Relaxed structures: Ge2BiSbTe5

The Sb and Bi atoms of Ge2BiSbTe5 were arranged in different patterns on the sites that they share. All patterns used one cell of 18 atoms with 4 of these sites, and the atoms and the lattice relaxed.

Ge2BiSbTe5 (P1), relaxed in PBEsol (GPAW):
18
Lattice="0.0201 -3.0166 -6.7017 -6.7638 3.0384 0.018 -0.008 9.0744 -6.7129" pbc="T T T"
Sb -1.381 6.041 -10.544
Bi -5.319 6.085 -9.468
Te -5.303 3.062 -9.402
Te -5.317 9.108 -9.408
Te -2.575 -0.018 -7.919
Te -2.589 6.027 -7.925
Te -6.731 0.033 -6.661
Te -6.745 6.078 -6.667
Ge -0.062 -0.031 -6.605
Ge -0.076 6.015 -6.611
Te -3.996 3.015 -5.505
Te -4.01 9.06 -5.51
Ge -4.278 0.096 -5.398
Ge -4.292 6.142 -5.403
Te -1.349 -0.014 -4.123
Te -1.363 6.031 -4.129
Sb -1.387 3.012 -3.837
Bi -5.325 3.056 -2.76

Ge2BiSbTe5 (P1), P1 order with 67% unlike pairs, relaxed in PBEsol (GPAW):
18
Lattice="0.0132 -3.0038 -6.6846 -6.7289 2.9913 0.0266 0.0854 9.1253 -6.7358" pbc="T T T"
Sb -1.266 6.063 -10.536
Bi -5.184 6.019 -9.471
Te -5.18 3.012 -9.357
Te -5.195 9.159 -9.39
Te -2.646 0.236 -7.863
Te -2.502 6.246 -7.933
Te -6.708 0.026 -6.682
Te -6.662 6.118 -6.692
Ge -0.103 -0.125 -6.619
Ge 0.038 5.975 -6.637
Te -4.053 3.097 -5.464
Te -3.914 9.17 -5.542
Ge -4.252 -0.11 -5.395
Ge -4.213 5.948 -5.391
Te -1.277 6.124 -4.16
Te -1.317 -0.025 -4.094
Bi -1.358 3.001 -3.839
Sb -5.298 2.964 -2.754

Ge2BiSbTe5 (P1), P1 order with 33% unlike pairs, relaxed in PBEsol (GPAW):
18
Lattice="0.008 -3.0049 -6.6853 -6.7231 2.9897 0.0228 0.0846 9.1272 -6.736" pbc="T T T"
Sb -1.284 6.054 -10.524
Sb -5.195 6.021 -9.493
Te -5.162 3.095 -9.368
Te -5.212 9.074 -9.39
Te -2.6 0.244 -7.851
Te -2.558 6.261 -7.948
Te -0.014 -2.955 -6.678
Te -6.633 6.104 -6.726
Ge -0.075 -0.115 -6.606
Ge 0.002 5.959 -6.643
Te -4.002 3.111 -5.521
Te -3.961 9.162 -5.495
Ge -4.265 -0.117 -5.391
Ge -4.192 5.954 -5.41
Te -1.354 -0.026 -4.115
Te -1.249 6.117 -4.131
Bi -1.336 2.998 -3.855
Bi -5.276 2.957 -2.742
